Relaxed structures: Hg6ZnSe3Te4

One point defect at a time was put into Hg6ZnSe3Te4: Se-on-Te antisite (site 2 of 4); Se-on-Hg antisite (site 5 of 6). The perfect cell has 42 atoms. Its lattice was held, and the atoms relaxed.

Hg6ZnSe3Te4 (Cm), relaxed in r2SCAN:
{"group": "Cm", "cell": {"a": 7.76, "b": 4.48, "c": 25.842, "beta": 95.74}, "sites": [["Hg", "2a", 0.0746, 0.5, 0.7237], ["Hg", "2a", 0.1401, 0, 0.4202], ["Hg", "2a", 0.2107, 0.5, 0.132], ["Hg", "2a", 0.3572, 0.5, 0.5717], ["Hg", "2a", 0.428, 0, 0.284], ["Hg", "2a", 0.4987, 0.5, 0.9962], ["Se", "2a", 0.1056, 0, 0.317], ["Se", "2a", 0.1762, 0.5, 0.0286], ["Se", "2a", 0.4638, 0.5, 0.8914], ["Te", "2a", 0.0382, 0.5, 0.6144], ["Te", "2a", 0.2553, 0, 0.7657], ["Te", "2a", 0.3209, 0.5, 0.4625], ["Te", "2a", 0.3913, 0, 0.1739], ["Zn", "2a", 0.2895, 0, 0.8686]]}

Hg6ZnSe3Te4 (Cm), relaxed in r2SCAN+D4:
{"group": "Cm", "cell": {"a": 7.724, "b": 4.46, "c": 25.738, "beta": 95.74}, "sites": [["Hg", "2a", 0.0746, 0.5, 0.7237], ["Hg", "2a", 0.1401, 0, 0.4201], ["Hg", "2a", 0.2106, 0.5, 0.1319], ["Hg", "2a", 0.3572, 0.5, 0.5717], ["Hg", "2a", 0.428, 0, 0.284], ["Hg", "2a", 0.4987, 0.5, 0.9962], ["Se", "2a", 0.1056, 0, 0.3169], ["Se", "2a", 0.1761, 0.5, 0.0284], ["Se", "2a", 0.4637, 0.5, 0.8913], ["Te", "2a", 0.0382, 0.5, 0.6146], ["Te", "2a", 0.2553, 0, 0.7659], ["Te", "2a", 0.3209, 0.5, 0.4626], ["Te", "2a", 0.3913, 0, 0.174], ["Zn", "2a", 0.2896, 0, 0.8689]]}

A neutral Se-on-Te antisite (site 2 of 4) in Hg6ZnSe3Te4 (Cm), 42-atom cell, relaxed in r2SCAN:
42
Lattice="6.72 -3.8798 0 6.72 3.8798 0 2.24 1.2933 25.7122" pbc="T T T"
Se 2.24 1.292 0.731
Se 6.721 1.293 0.719
Se 11.2 1.293 0.731
Hg 2.241 1.288 3.397
Hg 6.725 1.295 3.381
Hg 11.197 1.295 3.397
Te 6.72 -1.291 4.479
Te 4.483 2.584 4.479
Te 8.958 2.584 4.492
Hg 6.72 -1.292 7.314
Hg 4.481 2.586 7.314
Hg 8.96 2.586 7.335
Se 4.484 0.002 8.181
Se 8.961 -0.005 8.181
Se 13.436 0.003 8.181
Hg 4.485 0.003 10.843
Hg 8.96 -0.006 10.842
Hg 13.435 0.003 10.842
Te 2.24 1.281 11.942
Te 6.73 1.299 11.941
Te 11.189 1.299 11.942
Hg 2.239 1.206 14.768
Hg 6.795 1.338 14.767
Hg 11.123 1.338 14.769
Te 6.719 -1.293 15.798
Te 4.48 2.587 15.798
Se 8.959 2.587 15.769
Hg 8.959 2.587 18.436
Hg 6.719 -1.293 18.612
Hg 4.479 2.587 18.612
Te 4.45 -0.017 19.64
Te 8.959 0.034 19.64
Te 6.748 3.863 19.639
Zn 4.466 -0.008 22.291
Zn 8.96 0.017 22.291
Zn 6.734 3.872 22.291
Se 8.96 -2.578 22.894
Se 6.713 1.29 22.894
Se 11.207 1.29 22.894
Hg 8.96 -2.582 25.592
Hg 6.716 1.291 25.592
Hg 11.204 1.29 25.592

A neutral Se-on-Te antisite (site 2 of 4) in Hg6ZnSe3Te4 (Cm), 42-atom cell, relaxed in PBEsol:
42
Lattice="6.6635 -3.8472 0 6.6635 3.8471 0 2.2212 1.2823 25.4691" pbc="T T T"
Se 2.221 1.281 0.724
Se 6.664 1.282 0.712
Se 11.105 1.282 0.724
Hg 2.223 1.277 3.366
Hg 6.668 1.282 3.352
Hg 11.104 1.282 3.366
Te 6.665 -1.281 4.439
Te 4.446 2.562 4.439
Te 8.884 2.562 4.451
Hg 6.664 -1.281 7.25
Hg 4.443 2.565 7.25
Hg 8.884 2.565 7.268
Se 4.446 0.002 8.103
Se 8.886 -0.005 8.103
Se 13.323 0.003 8.103
Hg 4.448 0.003 10.743
Hg 8.886 -0.007 10.743
Hg 13.322 0.003 10.743
Te 2.222 1.27 11.83
Te 6.675 1.288 11.83
Te 11.096 1.288 11.831
Hg 2.22 1.195 14.631
Hg 6.739 1.327 14.63
Hg 11.029 1.327 14.631
Te 6.663 -1.281 15.644
Te 11.105 -1.282 15.644
Se 8.884 2.566 15.618
Hg 8.883 2.565 18.264
Hg 6.662 -1.282 18.431
Hg 11.104 -1.282 18.431
Te 4.412 -0.016 19.449
Te 8.883 0.033 19.449
Te 6.69 3.831 19.449
Zn 4.431 -0.006 22.086
Zn 8.884 0.014 22.085
Zn 6.674 3.841 22.085
Se 8.884 -2.556 22.67
Se 6.656 1.279 22.67
Se 11.112 1.279 22.67
Hg 8.884 -2.561 25.348
Hg 6.66 1.279 25.348
Hg 11.11 1.279 25.348

A neutral Se-on-Te antisite (site 2 of 4) in Hg6ZnSe3Te4 (Cm), 42-atom cell, relaxed in r2SCAN+D4:
42
Lattice="6.6895 -3.8622 0 6.6895 3.8622 0 2.2298 1.2874 25.6087" pbc="T T T"
Se 2.23 1.286 0.726
Se 6.69 1.288 0.71
Se 11.149 1.288 0.726
Hg 2.23 1.281 3.381
Hg 6.695 1.289 3.361
Hg 11.145 1.289 3.381
Te 6.69 -1.284 4.461
Te 4.463 2.572 4.461
Te 8.916 2.572 4.477
Hg 6.69 -1.286 7.284
Hg 4.461 2.574 7.284
Hg 8.919 2.574 7.307
Se 4.464 0.002 8.146
Se 8.921 -0.006 8.146
Se 13.375 0.004 8.146
Hg 4.465 0.003 10.797
Hg 8.92 -0.007 10.796
Hg 13.373 0.004 10.796
Te 2.23 1.275 11.896
Te 6.7 1.294 11.895
Te 11.138 1.293 11.896
Hg 2.229 1.202 14.709
Hg 6.763 1.331 14.707
Hg 11.074 1.331 14.709
Te 6.689 -1.287 15.738
Te 4.459 2.575 15.738
Se 8.919 2.575 15.704
Hg 8.919 2.575 18.356
Hg 6.689 -1.287 18.54
Hg 4.459 2.575 18.54
Te 4.428 -0.018 19.566
Te 8.919 0.036 19.566
Te 6.72 3.844 19.566
Zn 4.446 -0.008 22.208
Zn 8.92 0.016 22.208
Zn 6.703 3.855 22.208
Se 8.919 -2.566 22.798
Se 6.683 1.284 22.798
Se 11.157 1.283 22.798
Hg 8.919 -2.569 25.487
Hg 6.685 1.285 25.487
Hg 11.154 1.284 25.487

A neutral Se-on-Hg antisite (site 5 of 6) in Hg6ZnSe3Te4 (Cm), 42-atom cell, relaxed in r2SCAN:
42
Lattice="6.72 -3.8798 0 6.72 3.8798 0 2.24 1.2933 25.7122" pbc="T T T"
Se 2.261 1.19 0.584
Se 6.696 1.188 0.617
Se 11.215 1.159 1.078
Hg 1.95 0.648 3.069
Hg 6.711 1.155 3.232
Hg 11.101 1.153 4.137
Te 6.82 -1.461 4.412
Te 4.319 2.16 4.446
Te 8.72 2.392 4.755
Se 4.977 1.969 6.948
Hg 7.389 -1.126 7.166
Se 4.555 -0.25 7.751
Hg 8.079 2.557 8.013
Se 9.268 0.368 8.145
Se 13.223 0.556 8.357
Hg 4.571 0.18 10.363
Hg 8.986 0.169 10.816
Hg 13.431 0.388 11.059
Te 6.68 1.507 11.747
Te 9.14 -2.418 11.836
Te 11.132 1.647 11.931
Hg 6.665 1.369 14.543
Hg 9.026 -2.47 14.66
Hg 11.184 1.482 14.766
Te 6.77 -1.168 15.765
Te 11.235 -1.157 15.774
Te 8.879 2.7 15.76
Hg 6.741 -1.257 18.591
Hg 11.214 -1.277 18.588
Hg 8.945 2.614 18.572
Te 4.477 0.011 19.667
Te 8.981 0.029 19.681
Te 13.441 0.027 19.688
Zn 4.539 -0.071 22.323
Zn 8.921 -0.052 22.333
Zn 13.439 0.032 22.339
Se 6.724 1.231 22.942
Se 2.233 1.264 22.923
Se 11.216 1.259 22.96
Hg 6.724 0.973 25.63
Hg 15.542 1.262 25.604
Hg 11.316 1.347 25.667

A neutral Se-on-Hg antisite (site 5 of 6) in Hg6ZnSe3Te4 (Cm), 42-atom cell, relaxed in PBEsol:
42
Lattice="6.6635 -3.8472 0 6.6635 3.8471 0 2.2212 1.2823 25.4691" pbc="T T T"
Se 6.662 1.179 0.614
Se 2.242 1.174 0.694
Se 11.115 1.145 1.004
Hg 6.721 1.21 3.204
Hg 1.949 0.887 3.262
Hg 11.003 1.165 3.806
Te 6.681 -1.343 4.431
Te 4.344 2.212 4.378
Te 8.715 2.407 4.7
Se 4.977 1.995 6.908
Hg 7.17 -1.081 7.208
Se 4.496 -0.241 7.724
Hg 8.094 2.511 7.758
Se 9.195 0.278 8.044
Se 13.08 0.444 8.234
Hg 4.484 0.161 10.332
Hg 8.884 0.172 10.673
Hg 13.309 0.266 10.898
Te 9.008 -2.409 11.704
Te 6.612 1.435 11.681
Te 11.047 1.571 11.789
Hg 8.947 -2.468 14.495
Hg 6.627 1.348 14.469
Hg 11.101 1.448 14.588
Te 6.715 -1.191 15.62
Te 11.129 -1.159 15.619
Te 8.832 2.667 15.612
Hg 6.681 -1.254 18.418
Hg 11.115 -1.261 18.408
Hg 8.876 2.595 18.399
Te 4.443 0.015 19.483
Te 8.9 0.03 19.495
Te 13.329 0.022 19.503
Zn 4.466 -0.041 22.127
Zn 8.877 -0.035 22.134
Zn 6.665 3.828 22.141
Se 6.666 1.229 22.738
Se 11.121 1.245 22.731
Se 2.22 1.255 22.714
Hg 6.657 1.038 25.42
Hg 11.199 1.236 25.411
Hg 8.821 5.089 25.385

A neutral Se-on-Hg antisite (site 5 of 6) in Hg6ZnSe3Te4 (Cm), 42-atom cell, relaxed in r2SCAN+D4:
42
Lattice="6.6895 -3.8622 0 6.6895 3.8622 0 2.2298 1.2874 25.6087" pbc="T T T"
Se 2.253 1.201 0.566
Se 6.662 1.201 0.617
Se 11.163 1.169 1.11
Hg 1.934 0.627 3.03
Hg 6.641 1.165 3.226
Hg 11.042 1.165 4.181
Te 6.793 -1.447 4.389
Te 4.27 2.165 4.455
Te 8.653 2.396 4.755
Se 4.969 1.939 6.937
Hg 7.41 -1.128 7.125
Se 4.513 -0.284 7.7
Hg 8.07 2.562 7.981
Se 9.271 0.376 8.102
Se 13.157 0.563 8.3
Hg 4.549 0.151 10.293
Hg 8.969 0.161 10.765
Hg 13.359 0.391 10.998
Te 6.649 1.492 11.661
Te 9.104 -2.421 11.77
Te 11.082 1.642 11.905
Hg 6.632 1.344 14.44
Hg 8.983 -2.471 14.581
Hg 11.136 1.461 14.739
Te 6.748 -1.164 15.703
Te 11.19 -1.176 15.706
Te 8.825 2.677 15.688
Hg 6.713 -1.249 18.52
Hg 4.475 2.584 18.508
Hg 8.896 2.603 18.487
Te 4.451 0.006 19.594
Te 8.946 0.032 19.608
Te 13.376 0.027 19.617
Zn 4.499 -0.06 22.245
Zn 8.9 -0.036 22.254
Zn 13.376 0.011 22.262
Se 6.694 1.231 22.85
Se 2.222 1.262 22.832
Se 11.165 1.258 22.878
Hg 6.701 0.97 25.53
Hg 15.455 1.278 25.504
Hg 11.269 1.362 25.58
